Relaxed structures: In3GaO6

A uniaxial stress strained In3GaO6 along [0001]. Positive strain is tensile. The atoms and the rest of the lattice relaxed, so that the only stress is the imposed one.

In3GaO6 (R3), -2.4% uniaxial strain along [0001], relaxed in PBE (Quantum ESPRESSO):
{"group": "R3", "cell": {"a": 5.473, "c": 14.061}, "sites": [["Ga", "3a", 0, 0, 0.3537], ["In", "3a", 0, 0, 0.137], ["In", "3a", 0, 0, 0.6404], ["In", "3a", 0, 0, 0.8593], ["O", "9b", 0.0389, 0.3444, 0.4159], ["O", "9b", 0.0504, 0.6736, 0.9206]]}

In3GaO6 (R3), -1.2% uniaxial strain along [0001], relaxed in PBE (Quantum ESPRESSO):
{"group": "R3", "cell": {"a": 5.457, "c": 14.234}, "sites": [["Ga", "3a", 0, 0, 0.3533], ["In", "3a", 0, 0, 0.1379], ["In", "3a", 0, 0, 0.6415], ["In", "3a", 0, 0, 0.8587], ["O", "9b", 0.0387, 0.3443, 0.4157], ["O", "9b", 0.0501, 0.6735, 0.9205]]}

In3GaO6 (R3), +1.2% uniaxial strain along [0001], relaxed in PBE (Quantum ESPRESSO):
{"group": "R3", "cell": {"a": 5.426, "c": 14.58}, "sites": [["Ga", "3a", 0, 0, 0.3523], ["In", "3a", 0, 0, 0.1395], ["In", "3a", 0, 0, 0.6434], ["In", "3a", 0, 0, 0.8576], ["O", "9b", 0.0383, 0.3441, 0.4153], ["O", "9b", 0.0494, 0.6731, 0.9204]]}

In3GaO6 (R3), +2.4% uniaxial strain along [0001], relaxed in PBE (Quantum ESPRESSO):
{"group": "R3", "cell": {"a": 5.411, "c": 14.753}, "sites": [["Ga", "3a", 0, 0, 0.6481], ["In", "3a", 0, 0, 0.143], ["In", "3a", 0, 0, 0.3558], ["In", "3a", 0, 0, 0.8597], ["O", "9b", 0.0063, 0.7156, 0.7463], ["O", "9b", 0.0107, 0.3713, 0.9182]]}

In3GaO6 (R3), +2.4% uniaxial strain along [0001], other dimensions held, relaxed in PBE (Quantum ESPRESSO):
{"group": "R3", "cell": {"a": 5.441, "c": 14.753}, "sites": [["Ga", "3a", 0, 0, 0.6478], ["In", "3a", 0, 0, 0.1427], ["In", "3a", 0, 0, 0.3559], ["In", "3a", 0, 0, 0.8597], ["O", "9b", 0.0061, 0.7155, 0.7464], ["O", "9b", 0.0108, 0.3711, 0.9183]]}
